Relaxed structures: HfPt2O6

One point defect at a time was put into HfPt2O6: O vacancy; Pt vacancy; Hf interstitial. The perfect cell has 27 atoms. Its lattice was held, and the atoms relaxed.

HfPt2O6 (P-31m), relaxed in r2SCAN+D3(BJ):
{"group": "P-31m", "cell": {"a": 5.182, "c": 4.368}, "sites": [["Hf", "1b", 0, 0, 0.5], ["O", "6k", 0, 0.3395, 0.2389], ["Pt", "2c", "1/3", "2/3", 0]]}

A neutral O vacancy in HfPt2O6 (P-31m), 27-atom cell, relaxed in r2SCAN:
26
Lattice="5.1865 0 4.3938 -2.5933 4.4917 4.3938 -2.5933 -4.4917 4.3938" pbc="T T T"
Hf -0.135 0 2.313
O 0.875 -1.438 3.324
O 3.37 0 3.281
O 0.875 1.438 3.324
O -1.729 -3.035 3.4
O -1.775 0 3.394
O -1.729 3.035 3.4
Pt -2.585 -1.527 4.424
Pt -2.585 1.527 4.424
O 1.788 0 5.425
O -0.857 -1.602 5.47
O -0.857 1.602 5.47
Hf 0.022 0 6.535
O 0.901 -1.517 7.729
O -1.722 0 7.685
O 0.901 1.517 7.729
Pt -0.011 -2.991 8.754
Pt -2.578 -1.36 8.798
Pt -2.578 1.36 8.798
Pt -0.011 2.991 8.754
O 1.7 -2.977 9.829
O -0.853 -1.501 9.802
O 1.783 0 9.846
O -0.853 1.501 9.802
O 1.7 2.977 9.829
Hf -0.004 0 10.967

A neutral O vacancy in HfPt2O6 (P-31m), 27-atom cell, relaxed in PBEsol:
26
Lattice="5.1892 0 4.347 -2.5946 4.494 4.347 -2.5946 -4.494 4.347" pbc="T T T"
Hf -0.129 0 2.282
O 3.371 0 3.247
O 0.878 -1.439 3.291
O 0.878 1.439 3.291
O -1.73 -3.037 3.366
O -1.775 0 3.358
O -1.73 3.037 3.366
Pt -2.586 -1.526 4.376
Pt -2.586 1.526 4.376
O -0.858 -1.609 5.411
O 1.793 0 5.369
O -0.858 1.609 5.411
Hf 0.019 0 6.465
O 0.902 -1.518 7.646
O -1.724 0 7.604
O 0.902 1.518 7.646
Pt -0.01 -2.992 8.663
Pt -2.581 -1.364 8.703
Pt -2.581 1.364 8.703
Pt -0.01 2.992 8.663
O 1.699 -2.973 9.725
O -0.858 -1.505 9.698
O 1.786 0 9.74
O -0.858 1.505 9.698
O 1.699 2.973 9.725
Hf -0.006 0 10.847

A neutral O vacancy in HfPt2O6 (P-31m), 27-atom cell, relaxed in r2SCAN+D3(BJ):
26
Lattice="5.1819 0 4.3682 -2.5909 4.4876 4.3682 -2.5909 -4.4876 4.3682" pbc="T T T"
Hf -0.128 0 2.293
O 0.873 -1.44 3.305
O 3.365 0 3.257
O 0.873 1.44 3.305
O -1.728 -3.032 3.379
O -1.77 0 3.371
O -1.728 3.032 3.379
Pt -2.582 -1.524 4.397
Pt -2.582 1.524 4.397
O -0.858 -1.602 5.442
O 1.787 0 5.396
O -0.858 1.602 5.442
Hf 0.021 0 6.497
O -1.722 0 7.639
O 0.9 -1.515 7.681
O 0.9 1.515 7.681
Pt -0.011 -2.988 8.703
Pt -2.578 -1.358 8.75
Pt -2.578 1.358 8.75
Pt -0.011 2.988 8.703
O -0.853 -1.501 9.749
O -0.853 1.501 9.749
O 1.698 -2.973 9.773
O 1.782 0 9.79
O 1.698 2.973 9.773
Hf -0.004 0 10.902

A neutral Pt vacancy in HfPt2O6 (P-31m), 27-atom cell, relaxed in r2SCAN:
{"group": "R32", "cell": {"a": 8.983, "c": 13.181}, "sites": [["Hf", "9d", 0, 0.6611, 0], ["O", "18f", 0.0938, 0.5409, 0.0843], ["O", "18f", 0.1006, 0.221, 0.7549], ["O", "18f", 0.108, 0.2216, 0.0878], ["Pt", "6c", 0, 0, 0.1672], ["Pt", "9e", 0, 0.3256, 0.5]]}

A neutral Pt vacancy in HfPt2O6 (P-31m), 27-atom cell, relaxed in PBEsol:
{"group": "R32", "cell": {"a": 8.988, "c": 13.041}, "sites": [["Hf", "9d", 0, 0.6612, 0], ["O", "18f", 0.0926, 0.5411, 0.0848], ["O", "18f", 0.1, 0.2204, 0.7545], ["O", "18f", 0.1068, 0.2209, 0.0873], ["Pt", "6c", 0, 0, 0.1673], ["Pt", "9e", 0, 0.3264, 0.5]]}

A neutral Pt vacancy in HfPt2O6 (P-31m), 27-atom cell, relaxed in r2SCAN+D3(BJ):
{"group": "R32", "cell": {"a": 8.975, "c": 13.105}, "sites": [["Hf", "9d", 0, 0.6612, 0], ["O", "18f", 0.0948, 0.5415, 0.0843], ["O", "18f", 0.1004, 0.221, 0.7546], ["O", "18f", 0.108, 0.2215, 0.0876], ["Pt", "6c", 0, 0, 0.1674], ["Pt", "9e", 0, 0.3253, 0.5]]}

A neutral Hf interstitial in HfPt2O6 (P-31m), 27-atom cell, relaxed in r2SCAN:
28
Lattice="5.1865 0 4.3938 -2.5933 4.4917 4.3938 -2.5933 -4.4917 4.3938" pbc="T T T"
Hf -0.183 0.035 2.116
O 0.816 1.584 3.232
O -1.78 2.963 3.339
O 0.737 -1.489 3.374
O -1.738 -3.025 3.47
O -1.667 -0.067 3.484
Pt -2.527 1.448 4.439
Pt -2.577 -1.542 4.477
O 1.366 0.224 5.266
O -0.874 -1.666 5.507
Pt 2.778 -1.092 5.561
O -0.841 1.614 5.59
O -3.199 2.728 5.671
Hf 0.001 -0.193 6.591
Hf 0.04 2.988 7.304
O 0.933 -4.253 7.587
O -1.797 -0.013 7.682
O 1.011 1.301 7.704
O 0.92 -1.515 7.824
Pt -0.105 -2.941 8.744
Pt -2.64 -1.492 8.716
Pt -2.562 1.442 8.809
O -0.851 1.346 9.722
O 1.571 -2.909 9.848
O -0.999 -1.513 9.919
O -3.392 -0.082 9.95
O 1.879 -0.028 9.897
Hf 0.12 0.158 10.915

A neutral Hf interstitial in HfPt2O6 (P-31m), 27-atom cell, relaxed in PBEsol:
28
Lattice="5.1892 0 4.347 -2.5946 4.494 4.347 -2.5946 -4.494 4.347" pbc="T T T"
Hf -0.168 0.038 2.098
O 0.814 1.582 3.196
O 0.734 -1.478 3.341
O -1.778 2.959 3.299
O -1.733 -3.03 3.438
O -1.691 -0.069 3.433
Pt -2.58 -1.549 4.432
Pt -2.53 1.448 4.39
O 1.366 0.219 5.207
O -0.876 -1.666 5.452
Pt 2.771 -1.094 5.506
O -0.84 1.612 5.527
O -3.206 2.746 5.6
Hf 0.001 -0.194 6.532
Hf 0.038 2.981 7.212
O 0.941 -4.273 7.506
O -1.794 -0.005 7.604
O 1.01 1.299 7.625
O 0.92 -1.53 7.742
Pt -0.106 -2.951 8.649
Pt -2.639 -1.49 8.619
Pt -2.559 1.452 8.718
O -0.841 1.386 9.628
O 1.567 -2.921 9.746
O -0.997 -1.507 9.811
O -3.389 -0.075 9.843
O 1.88 -0.031 9.792
Hf 0.119 0.149 10.803

A neutral Hf interstitial in HfPt2O6 (P-31m), 27-atom cell, relaxed in r2SCAN+D3(BJ):
28
Lattice="5.1819 0 4.3682 -2.5909 4.4876 4.3682 -2.5909 -4.4876 4.3682" pbc="T T T"
Hf -0.18 0.035 2.099
O 0.813 1.583 3.206
O -1.783 2.961 3.318
O 0.735 -1.485 3.357
O -1.741 -3.027 3.454
O -1.658 -0.07 3.469
Pt -2.523 1.445 4.414
Pt -2.573 -1.542 4.456
O 1.366 0.226 5.228
O -0.871 -1.668 5.48
Pt 2.775 -1.089 5.533
O -0.838 1.613 5.561
O -3.199 2.719 5.645
Hf 0.001 -0.189 6.551
Hf 0.04 2.985 7.267
O 0.931 -4.245 7.54
O -1.797 -0.013 7.631
O 1.014 1.298 7.659
O 0.923 -1.51 7.778
Pt -0.106 -2.935 8.688
Pt -2.639 -1.491 8.661
Pt -2.561 1.44 8.756
O -0.847 1.346 9.656
O 1.563 -2.903 9.796
O 1.88 -0.028 9.845
O -1 -1.51 9.861
O -3.389 -0.083 9.893
Hf 0.118 0.154 10.848
